Crystal record: Pd2CuAl4 (P4/mmm)

The starting structure is a calculated one from the Alexandria database (agm005980492).

Method
We optimised the atoms and lattice with plane-wave r2SCAN in our DFT code, keeping the symmetry. For comparison we relaxed it with PBEsol (our DFT code) and the machine-learned potential PET-MAD-S 1.6.

Computing times, on virtual CPUs of a shared AMD EPYC server
Method | k-points | One run
r2SCAN (our DFT code) | 9×9×6 | 43 s on 1 CPU
PBEsol (our DFT code) | 9×9×6 | 27 s on 1 CPU
MS2 (GPAW) | 9×9×6 | not given
OFR2 (VASP) | 9×9×6 | not given
HSE06 (our DFT code) | 7×7×5 | 69 s on 2 CPUs
HSE12 (our DFT code) | 7×7×5 | 72 s on 2 CPUs
PET-MAD-S 1.6 | n/a | under 1 s on 1 CPU
One run is the wall time to compute the 7-atom cell from scratch, at fixed geometry with those k-points, plus any analysis of its bands, orbitals and charges, which differs between methods.

The resistivity is only the part that phonons cause in a perfect, ordered crystal, by the Boltzmann equation with harmonic phonons and no thermal expansion. In tests, half of 74 compounds measured 1.1 to 2 times r2SCAN's value, or 1.2 to 2.1 times PBEsol's, in part from their defects. A quarter measured more, carbides often several times as much, and a few about a third less than was computed. The mean over directions is the inverse of the mean conductivity, and is near a polycrystal's value.

Properties
Property | r2SCAN | PBEsol | PET-MAD-S 1.6
Formation energy (eV/atom) | −0.610 | −0.595 | −0.587
Volume per atom (Å³) | 15.11 | 15.00 | 15.14
Resistivity from phonons at 300 K (mean over directions), in μΩ cm | 7.42 | 7.69 | n/a
Bulk modulus (GPa) | n/a | 137 | 125

It has no band gap in r2SCAN, and the states at the Fermi level are mainly Al p. It has none in HSE06 or HSE12 either. The force field EAM has no result, as it relaxes the crystal to another structure.

Stability
At 0 K, r2SCAN finds no imaginary vibration in a supercell of 126 atoms.

Structure
The crystal is tetragonal (P4/mmm). Its primitive cell in extended XYZ format, in Å:
7
Lattice="4.2006 0 0 0 4.2006 0 0 0 5.9925" pbc="T T T"
Al 0 2.1 1.446
Al 0 2.1 4.547
Al 2.1 0 1.446
Al 2.1 0 4.547
Cu 0 0 2.996
Pd 0 0 0
Pd 2.1 2.1 2.996